Li2SeI4 (I4/mmm)

This crystal was built from Cs2TeI4 (I4/mmm) by replacing Te by Se, then replacing Cs by Li.

r2SCAN: meta-GGA DFT (our DFT code), gave the structure
HSE06: hybrid DFT (our DFT code), at the r2SCAN geometry
PBEsol: plane-wave DFT (our DFT code), relaxed for itself

Computing times, on virtual CPUs of a shared AMD EPYC server
Method | k-points | One run
r2SCAN (our DFT code) | 4×4×4 | 40 s on 1 CPU
PBEsol (our DFT code) | 4×4×4 | 15 s on 1 CPU
r2SCAN+rVV10 (our DFT code) | 4×4×4 | 21 s on 1 CPU
SCAN+rVV10 (VASP) | 4×4×4 | not given
HSE06 (our DFT code) | 3×3×3 | 53 s on 1 CPU
PBE0 (our DFT code) | 3×3×3 | 52 s on 1 CPU
One run is the wall time to compute the 7-atom cell from scratch, at fixed geometry with those k-points, plus any analysis of its bands, orbitals and charges, which differs between methods.

A machine-learned potential finds that this structure, once disturbed, distorts and gains at least 132 meV per atom. Spin-orbit coupling is left out of the properties listed below, though the crystal holds I. The formation energy's elemental references include the I2 molecule.

data_Li2SeI4
_symmetry_space_group_name_H-M 'I4/mmm'
_symmetry_Int_Tables_number 139
_cell_length_a 7.793
_cell_length_b 7.793
_cell_length_c 8.15
_cell_angle_alpha 90
_cell_angle_beta 90
_cell_angle_gamma 90
loop_
_atom_site_label
_atom_site_fract_x
_atom_site_fract_y
_atom_site_fract_z
Se1 0 0 0
I1 0.2529 0.2529 0
Li1 0 0.5 0.25

At 0 K, r2SCAN finds it unstable, with imaginary vibration at the zone centre (down to 144i cm⁻¹).

Band gap (eV): r2SCAN gives 1.38, HSE06 gives 1.99, PBEsol gives 1.03
Formation energy (eV/atom): r2SCAN gives −0.730, PBEsol gives −0.714
Volume per atom (Å³): r2SCAN gives 35.36, PBEsol gives 32.93
Harmonic-mean electron mass (m_e): r2SCAN gives 0.370, PBEsol gives 0.313
Harmonic-mean hole mass (m_e): r2SCAN gives 1.22, PBEsol gives 1.05

In r2SCAN the gap is indirect; the valence edge is mainly I p and Se p; the conduction edge is mainly Se p and I p. PBE0 typically makes a semiconductor's gap 0.5 eV too wide. The hybrid PBE0 in our DFT code disagrees on the band gap, giving 2.65 eV. Local-orbital PBEsol in the program SIESTA disagrees on the formation energy, giving −0.924 eV/atom.